Ni3In2 (Fddd)

This crystal was modelled from Au3In2 (P-3m1) by relaxing it anew from a structure of space group Fddd, then replacing Au by Ni.

Method
We optimised the atoms and lattice with plane-wave r2SCAN in VASP, keeping the symmetry. For comparison we relaxed it with the machine-learned potential SevenNet-l3i5.

Computing times, on virtual CPUs of a shared Intel Xeon server
Method | k-points | One run
r2SCAN (VASP) | 8×8×8 | 3.4 min on 12 CPUs
SevenNet-l3i5 | n/a | under 1 s on 1 CPU
One run is the wall time to compute the 10-atom cell from scratch, at fixed geometry with those k-points, plus any analysis of its bands, orbitals and charges, which differs between methods.

The cell's proportions changed by 38% as it relaxed. A machine-learned potential finds that this structure, once disturbed, distorts and gains at least 130 meV per atom. The properties listed below are for a state with no moment on Ni. The density of states is a broadened average over interpolated bands, and can be 20% or more from the value at the Fermi level itself.

Structure
The crystal is orthorhombic, Fddd (No. 70, origin choice 1), with a = 2.843 Å, b = 8.965 Å, c = 23.246 Å. Its sites are In 16g (0, 0, 0.3086); Ni 8b (0, 0, 1/2), 16g (0, 0, 0.0952).

Stability
At 0 K, SevenNet-l3i5 finds it unstable, with imaginary vibration at the zone centre (down to 55i cm⁻¹). In r2SCAN it is unstable against its elements.

Properties
Method | Formation energy (eV/atom) | Volume per atom (Å³) | Density of states at E_F (states/eV per atom)
r2SCAN | 0.126 | 14.81 | 0.63
SevenNet-l3i5 | 0.095 | 15.28 | n/a

It has no band gap in r2SCAN, and the states at the Fermi level are mainly Ni d.